CuBiNF (P3m1)

This crystal was modelled from AuSbPF (P3m1; itself made from BeO by substitution) by replacing Sb by Bi, then replacing P by N, then replacing Au by Cu.

How was it computed?
The geometry is from PBE+D3(BJ) (VASP, 520 eV cutoff) under symmetry constraints.

Computing times, on virtual CPUs of a shared server
Method | k-points | One run
PBE+D3(BJ) (VASP) | 14×14×6 | 4.1 min on 1 CPU
One run is the wall time to compute the 4-atom cell from scratch, at fixed geometry with those k-points, plus any analysis of its bands, orbitals and charges, which differs between methods.

The density of states is a broadened average over interpolated bands, and can be 20% or more from the value at the Fermi level itself. The Fermi velocity is from interpolated bands, which at times puts it 10 to 20% too low.

What does the calculation predict?
Property | PBE+D3(BJ)
Formation energy (eV/atom) | −0.164
Volume per atom (Å³) | 15.41
Density of states at E_F (states/eV per atom) | 0.63
Mean Fermi velocity (10⁵ m/s) | 4.1

It has no band gap in PBE+D3(BJ), and the states at the Fermi level are mainly Cu d and N p.

Where are the atoms?
{"space_group": "P3m1 (No. 156)", "abc_angstrom": [3.265, 3.265, 6.674], "angles": [90, 90, 120], "sites": [["F", "1c", 0.6667, 0.3333, 0.7924], ["N", "1b", 0.3333, 0.6667, 0.4107], ["Bi", "1b", 0.3333, 0.6667, 0.0707], ["Cu", "1c", 0.6667, 0.3333, 0.4812]]}